Crystal record: Al2B5N6P (R3m)

This crystal was modelled from Ga2B5N6P (R3m; itself made from BN by substitution) by replacing Ga by Al.

How was it computed?
r2SCAN: meta-GGA DFT, gave the structure
PBEsol: plane-wave DFT, relaxed for itself

Computing times, on virtual CPUs of a shared AMD EPYC server
Method | k-points | One run
r2SCAN | 12×12×12 | 2.5 min on 1 CPU
PBEsol | 12×12×12 | 99 s on 1 CPU
r2SCAN+SOC | 12×12×12 | 2.5 min on 2 CPUs
HSE06 | 11×11×11 | 44 s on 16 CPUs
HSE12s | 11×11×11 | 49 s on 16 CPUs
One run is the wall time to compute the 14-atom cell from scratch, at fixed geometry with those k-points, plus any analysis of its bands, orbitals and charges, which differs between methods.

The formation energy's elemental references include orthorhombic P. The hardness isn't simulated, but is estimated as 0.151 times the shear modulus, by Teter's empirical rule. In tests on known covalent crystals, that was typically within 20% of the measured hardness, and at times 50% off. It leaves out the hardening of real samples by alloying, dopants and other defects.

Where are the atoms?
The crystal is trigonal, R3m (No. 160, hexagonal axes), with a = 2.825 Å, c = 48.646 Å. Its sites are B 3a (0, 0, 0.9945), 3a (0, 0, 0.7184), 3a (0, 0, 0.1473), 3a (0, 0, 0.8563), 3a (0, 0, 0.5652); N 3a (0, 0, 0.3954), 3a (0, 0, 0.1159), 3a (0, 0, 0.8248), 3a (0, 0, 0.5336), 3a (0, 0, 0.2425), 3a (0, 0, 0.9627); P 3a (0, 0, 0.6780); Al 3a (0, 0, 0.4342), 3a (0, 0, 0.2812).

What does the calculation predict?
Property | Method and value
Formation energy (eV/atom) | r2SCAN gives −0.835, PBEsol gives −0.818
Volume per atom (Å³) | r2SCAN gives 8.01, PBEsol gives 7.95
Bulk modulus (GPa) | PBEsol gives 251
Vickers hardness estimate (GPa) | PBEsol gives 22.7

It has no band gap in r2SCAN. The tight-binding model GFN1-xTB has no result, as it relaxes the parent to another structure.

What is known of its stability?
At 0 K, r2SCAN finds no imaginary vibration at the zone centre.